Crystal record: Hg4Cd4Se4Te3S (Imm2)

Hg4Cd4Se4Te3S was modelled from HgZnSeTe (Pmm2; itself made from HgTe by substitution) by replacing Zn by Cd, then replacing 25% of the Te by S in an ordered pattern.

Structure relaxed by PBE in the program VASP. Relaxed separately: the machine-learned potential MACE-MPA-0+D3(BJ).

Computing times, on virtual CPUs of a shared server
Method | k-points | One run
PBE (VASP) | 4×4×4 | 3.8 min on 4 CPUs
MACE-MPA-0+D3(BJ) | n/a | under 1 s on 1 CPU
One run is the wall time to compute the 16-atom cell from scratch, at fixed geometry with those k-points, plus any analysis of its bands, orbitals and charges, which differs between methods.

The formation energy's elemental references include the S8 molecule.

The crystal is orthorhombic (Imm2). Its primitive cell in extended XYZ format, in Å:
16
Lattice="-4.4937 4.5035 6.3458 4.4937 4.5035 6.3458 4.4937 4.5035 -6.3458" pbc="T T T"
Cd 0 8.993 12.556
Cd 0 8.845 6.363
Cd 4.494 9.021 6.21
Cd 0 4.666 6.363
Se -2.225 4.493 4.783
Se 2.225 9.018 4.783
Se 2.269 4.514 -1.563
Se 2.225 4.493 4.783
S 0 6.755 7.937
Te 0 6.755 1.583
Te 4.494 6.755 1.545
Te 0 2.252 1.556
Hg 6.656 11.259 3.174
Hg 2.27 6.755 3.279
Hg 2.223 2.252 -3.067
Hg 2.332 11.259 3.174

At 0 K, MACE-MPA-0+D3(BJ) finds a vibration that is very soft or unstable. Its PBE energy of mixing from HgCdSeTe and HgCdSeS in the Pmm2 structure is +9 meV/atom.

Method | Formation energy (eV/atom) | Volume per atom (Å³)
PBE | −0.348 | 32.11
MACE-MPA-0+D3(BJ) | −0.312 | 31.00

It has no band gap in PBE.